Computed properties of BaSrTiSnO6 (P4/nmm)

BaSrTiSnO6 was derived from Sr2TiSnO6 (I4/m; itself made from SrTiO3 by substitution) by replacing 50% of the Sr by Ba in an ordered pattern, then rearranging the Ba and Sr atoms into a pattern of space group P4/nmm.

Method
PBE: plane-wave DFT (VASP), gave the structure
r2SCAN0: hybrid DFT (VASP), at the PBE geometry
MACE-MPA-0: machine-learned potential, relaxed for itself

Computing times, on virtual CPUs of a shared server
Method | k-points | One run
PBE (VASP) | 4×4×3 | 4 min on 2 CPUs
r2SCAN0 (VASP) | 2×2×2 | 12 min on 6 CPUs
MACE-MPA-0 | n/a | under 1 s on 1 CPU
One run is the wall time to compute the 20-atom cell from scratch, at fixed geometry with those k-points, plus any analysis of its bands, orbitals and charges, which differs between methods.

Structure
{"space_group": "P4/nmm (No. 129, origin choice 1)", "abc_angstrom": [5.754, 5.754, 8.138], "angles": [90, 90, 90], "sites": [["O", "8j", 0.2438, 0.2562, 0.2415], ["O", "2c", 0, 0.5, 0.0054], ["O", "2c", 0, 0.5, 0.4937], ["Ti", "2c", 0, 0.5, 0.2416], ["Ba", "2b", 0, 0, 0.5], ["Sr", "2a", 0, 0, 0], ["Sn", "2c", 0.5, 0, 0.2489]]}

Ti has 6 O at 1.92 to 2.05 Å; Sn has 6 O at 2.07 to 2.09 Å.

Properties
Band gap (eV): PBE gives 2.81, r2SCAN0 gives 5.35
Formation energy (eV/atom): PBE gives −2.654, MACE-MPA-0 gives −2.801
Volume per atom (Å³): PBE gives 13.47, MACE-MPA-0 gives 13.38

In PBE the gap is direct in this ordered cell; the valence edge is mainly O p; the conduction edge is mainly Ti d and Sn s.

Stability
At 0 K, MACE-MPA-0 finds it unstable, with imaginary vibration at the zone centre (down to 46i cm⁻¹).